Relaxed structures: Bi4As2Se3

In Bi4As2Se3, every As atom was replaced by P or Sb. Each began in the structure of Bi4As2Se3, and the atoms and the lattice relaxed within its symmetry.

Bi4As2Se3 (P-3m1), relaxed in PBEsol+D3(BJ) (VASP):
{"group": "P-3m1", "cell": {"a": 4.113, "c": 15.972}, "sites": [["As", "2d", "1/3", "2/3", 0.7833], ["Bi", "2c", 0, 0, 0.3342], ["Bi", "2d", "1/3", "2/3", 0.1174], ["Se", "1a", 0, 0, 0], ["Se", "2d", "1/3", "2/3", 0.4321]]}

Bi4As2Se3 (P-3m1), relaxed in r2SCAN+D4 (VASP):
{"group": "P-3m1", "cell": {"a": 4.176, "c": 16.784}, "sites": [["As", "2d", "1/3", "2/3", 0.7909], ["Bi", "2c", 0, 0, 0.3256], ["Bi", "2d", "1/3", "2/3", 0.115], ["Se", "1a", 0, 0, 0], ["Se", "2d", "1/3", "2/3", 0.4166]]}

Bi4As2Se3 (P-3m1), relaxed in LDA (CP2K):
{"group": "P-3m1", "cell": {"a": 4.142, "c": 16.117}, "sites": [["As", "2d", "1/3", "2/3", 0.7848], ["Bi", "2c", 0, 0, 0.333], ["Bi", "2d", "1/3", "2/3", 0.1174], ["Se", "1a", 0, 0, 0], ["Se", "2d", "1/3", "2/3", 0.4297]]}

Bi4P2Se3 (P-3m1), relaxed in rVV10 (our DFT code):
{"group": "P-3m1", "cell": {"a": 4.197, "c": 16.635}, "sites": [["Bi", "2c", 0, 0, 0.3266], ["Bi", "2d", "1/3", "2/3", 0.1193], ["P", "2d", "1/3", "2/3", 0.789], ["Se", "1a", 0, 0, 0], ["Se", "2d", "1/3", "2/3", 0.4225]]}

Bi4P2Se3 (P-3m1), relaxed in r2SCAN+D3(BJ) (our DFT code):
{"group": "P-3m1", "cell": {"a": 4.109, "c": 16.613}, "sites": [["Bi", "2c", 0, 0, 0.3215], ["Bi", "2d", "1/3", "2/3", 0.1176], ["P", "2d", "1/3", "2/3", 0.792], ["Se", "1a", 0, 0, 0], ["Se", "2d", "1/3", "2/3", 0.4153]]}

Bi4P2Se3 (P-3m1), relaxed in PBEsol+D3(BJ) (VASP):
{"group": "P-3m1", "cell": {"a": 4.051, "c": 15.878}, "sites": [["Bi", "2c", 0, 0, 0.329], ["Bi", "2d", "1/3", "2/3", 0.1203], ["P", "2d", "1/3", "2/3", 0.7848], ["Se", "1a", 0, 0, 0], ["Se", "2d", "1/3", "2/3", 0.4294]]}

Bi4P2Se3 (P-3m1), relaxed in r2SCAN+D4 (VASP):
{"group": "P-3m1", "cell": {"a": 4.116, "c": 16.693}, "sites": [["Bi", "2c", 0, 0, 0.3205], ["Bi", "2d", "1/3", "2/3", 0.1173], ["P", "2d", "1/3", "2/3", 0.7928], ["Se", "1a", 0, 0, 0], ["Se", "2d", "1/3", "2/3", 0.4139]]}

Bi4P2Se3 (P-3m1), relaxed in LDA (CP2K):
{"group": "P-3m1", "cell": {"a": 4.083, "c": 16.018}, "sites": [["Bi", "2c", 0, 0, 0.328], ["Bi", "2d", "1/3", "2/3", 0.1197], ["P", "2d", "1/3", "2/3", 0.7864], ["Se", "1a", 0, 0, 0], ["Se", "2d", "1/3", "2/3", 0.427]]}

Bi4Sb2Se3 (P-3m1), relaxed in rVV10 (our DFT code):
{"group": "P-3m1", "cell": {"a": 4.394, "c": 16.978}, "sites": [["Bi", "2c", 0, 0, 0.3429], ["Bi", "2d", "1/3", "2/3", 0.1112], ["Sb", "2d", "1/3", "2/3", 0.7837], ["Se", "1a", 0, 0, 0], ["Se", "2d", "1/3", "2/3", 0.4303]]}

Bi4Sb2Se3 (P-3m1), relaxed in r2SCAN+D3(BJ) (our DFT code):
{"group": "P-3m1", "cell": {"a": 4.297, "c": 16.937}, "sites": [["Bi", "2c", 0, 0, 0.3376], ["Bi", "2d", "1/3", "2/3", 0.1101], ["Sb", "2d", "1/3", "2/3", 0.7868], ["Se", "1a", 0, 0, 0], ["Se", "2d", "1/3", "2/3", 0.4233]]}

Bi4Sb2Se3 (P-3m1), relaxed in PBEsol+D3(BJ) (VASP):
{"group": "P-3m1", "cell": {"a": 4.235, "c": 16.212}, "sites": [["Bi", "2c", 0, 0, 0.3453], ["Bi", "2d", "1/3", "2/3", 0.1114], ["Sb", "2d", "1/3", "2/3", 0.7802], ["Se", "1a", 0, 0, 0], ["Se", "2d", "1/3", "2/3", 0.4368]]}

Bi4Sb2Se3 (P-3m1), relaxed in r2SCAN+D4 (VASP):
{"group": "P-3m1", "cell": {"a": 4.304, "c": 17.012}, "sites": [["Bi", "2c", 0, 0, 0.3369], ["Bi", "2d", "1/3", "2/3", 0.1099], ["Sb", "2d", "1/3", "2/3", 0.7874], ["Se", "1a", 0, 0, 0], ["Se", "2d", "1/3", "2/3", 0.4222]]}

Bi4Sb2Se3 (P-3m1), relaxed in LDA (CP2K):
{"group": "P-3m1", "cell": {"a": 4.268, "c": 16.383}, "sites": [["Bi", "2c", 0, 0, 0.344], ["Bi", "2d", "1/3", "2/3", 0.1116], ["Sb", "2d", "1/3", "2/3", 0.7822], ["Se", "1a", 0, 0, 0], ["Se", "2d", "1/3", "2/3", 0.4346]]}

Bi4Sb2Se3 (P-3m1), held on the lattice of Bi4As2Se3, relaxed in HSE06+D3 (VASP):
{"group": "P-3m1", "cell": {"a": 4.156, "c": 16.758}, "sites": [["Bi", "2c", 0, 0, 0.3413], ["Bi", "2d", "1/3", "2/3", 0.1113], ["Sb", "2d", "1/3", "2/3", 0.7834], ["Se", "1a", 0, 0, 0], ["Se", "2d", "1/3", "2/3", 0.4302]]}

Bi4Sb2Se3 (P-3m1), held on the lattice of Bi4As2Se3, relaxed in rVV10 (our DFT code):
{"group": "P-3m1", "cell": {"a": 4.265, "c": 16.727}, "sites": [["Bi", "2c", 0, 0, 0.3449], ["Bi", "2d", "1/3", "2/3", 0.1118], ["Sb", "2d", "1/3", "2/3", 0.7808], ["Se", "1a", 0, 0, 0], ["Se", "2d", "1/3", "2/3", 0.436]]}

Bi4Sb2Se3 (P-3m1), held on the lattice of Bi4As2Se3, relaxed in r2SCAN+D3(BJ) (our DFT code):
{"group": "P-3m1", "cell": {"a": 4.169, "c": 16.707}, "sites": [["Bi", "2c", 0, 0, 0.3417], ["Bi", "2d", "1/3", "2/3", 0.1113], ["Sb", "2d", "1/3", "2/3", 0.7827], ["Se", "1a", 0, 0, 0], ["Se", "2d", "1/3", "2/3", 0.4313]]}

Bi4Sb2Se3 (P-3m1), held on the lattice of Bi4As2Se3, relaxed in PBEsol+D3(BJ) (VASP):
{"group": "P-3m1", "cell": {"a": 4.113, "c": 15.974}, "sites": [["Bi", "2c", 0, 0, 0.3468], ["Bi", "2d", "1/3", "2/3", 0.1116], ["Sb", "2d", "1/3", "2/3", 0.7778], ["Se", "1a", 0, 0, 0], ["Se", "2d", "1/3", "2/3", 0.4417]]}

Bi4Sb2Se3 (P-3m1), held on the lattice of Bi4As2Se3, relaxed in r2SCAN+D4 (VASP):
{"group": "P-3m1", "cell": {"a": 4.177, "c": 16.776}, "sites": [["Bi", "2c", 0, 0, 0.3413], ["Bi", "2d", "1/3", "2/3", 0.1113], ["Sb", "2d", "1/3", "2/3", 0.783], ["Se", "1a", 0, 0, 0], ["Se", "2d", "1/3", "2/3", 0.4306]]}

Bi4Sb2Se3 (P-3m1), held on the lattice of Bi4As2Se3, relaxed in LDA (CP2K):
{"group": "P-3m1", "cell": {"a": 4.142, "c": 16.118}, "sites": [["Bi", "2c", 0, 0, 0.3459], ["Bi", "2d", "1/3", "2/3", 0.1121], ["Sb", "2d", "1/3", "2/3", 0.7793], ["Se", "1a", 0, 0, 0], ["Se", "2d", "1/3", "2/3", 0.4401]]}
